Relaxed structures: La2SnI2

In La2SnI2, every I atom was replaced by Cl or Br. Each began in the structure of La2SnI2, and the atoms and the lattice relaxed within its symmetry.

La2SnI2 (R-3m), relaxed in rVV10 (Quantum ESPRESSO):
{"group": "R-3m", "cell": {"a": 4.657, "c": 32.28}, "sites": [["I", "6c", 0, 0, 0.2157], ["La", "6c", 0, 0, 0.3896], ["Sn", "3a", 0, 0, 0]]}

La2SnI2 (R-3m), relaxed in optPBE-vdW (VASP):
{"group": "R-3m", "cell": {"a": 4.66, "c": 33.022}, "sites": [["I", "6c", 0, 0, 0.2185], ["La", "6c", 0, 0, 0.388], ["Sn", "3a", 0, 0, 0]]}

La2SnCl2 (R-3m), relaxed in rVV10 (Quantum ESPRESSO):
{"group": "R-3m", "cell": {"a": 4.538, "c": 27.474}, "sites": [["Cl", "6c", 0, 0, 0.2122], ["La", "6c", 0, 0, 0.4016], ["Sn", "3a", 0, 0, 0]]}

La2SnCl2 (R-3m), relaxed in r2SCAN+D3(BJ) (our DFT code):
{"group": "R-3m", "cell": {"a": 4.501, "c": 27.965}, "sites": [["Cl", "6c", 0, 0, 0.2149], ["La", "6c", 0, 0, 0.3997], ["Sn", "3a", 0, 0, 0]]}

La2SnCl2 (R-3m), relaxed in optPBE-vdW (VASP):
{"group": "R-3m", "cell": {"a": 4.525, "c": 28.284}, "sites": [["Cl", "6c", 0, 0, 0.2151], ["La", "6c", 0, 0, 0.3993], ["Sn", "3a", 0, 0, 0]]}

La2SnBr2 (R-3m), relaxed in rVV10 (Quantum ESPRESSO):
{"group": "R-3m", "cell": {"a": 4.592, "c": 29.526}, "sites": [["Br", "6c", 0, 0, 0.2138], ["La", "6c", 0, 0, 0.396], ["Sn", "3a", 0, 0, 0]]}

La2SnBr2 (R-3m), relaxed in r2SCAN+D3(BJ) (our DFT code):
{"group": "R-3m", "cell": {"a": 4.557, "c": 29.917}, "sites": [["Br", "6c", 0, 0, 0.2163], ["La", "6c", 0, 0, 0.3945], ["Sn", "3a", 0, 0, 0]]}

La2SnBr2 (R-3m), relaxed in optPBE-vdW (VASP):
{"group": "R-3m", "cell": {"a": 4.584, "c": 30.32}, "sites": [["Br", "6c", 0, 0, 0.2168], ["La", "6c", 0, 0, 0.394], ["Sn", "3a", 0, 0, 0]]}

La2SnBr2 (R-3m), held on the lattice of La2SnI2, relaxed in HSE06+D3 (VASP):
{"group": "R-3m", "cell": {"a": 4.628, "c": 32.952}, "sites": [["Br", "6c", 0, 0, 0.2284], ["La", "6c", 0, 0, 0.3881], ["Sn", "3a", 0, 0, 0]]}

La2SnBr2 (R-3m), held on the lattice of La2SnI2, relaxed in rVV10 (Quantum ESPRESSO):
{"group": "R-3m", "cell": {"a": 4.657, "c": 32.279}, "sites": [["Br", "6c", 0, 0, 0.224], ["La", "6c", 0, 0, 0.3906], ["Sn", "3a", 0, 0, 0]]}

La2SnBr2 (R-3m), held on the lattice of La2SnI2, relaxed in r2SCAN+D3(BJ) (our DFT code):
{"group": "R-3m", "cell": {"a": 4.63, "c": 32.629}, "sites": [["Br", "6c", 0, 0, 0.2268], ["La", "6c", 0, 0, 0.3891], ["Sn", "3a", 0, 0, 0]]}

La2SnBr2 (R-3m), held on the lattice of La2SnI2, relaxed in optPBE-vdW (VASP):
{"group": "R-3m", "cell": {"a": 4.66, "c": 33.032}, "sites": [["Br", "6c", 0, 0, 0.2269], ["La", "6c", 0, 0, 0.3887], ["Sn", "3a", 0, 0, 0]]}
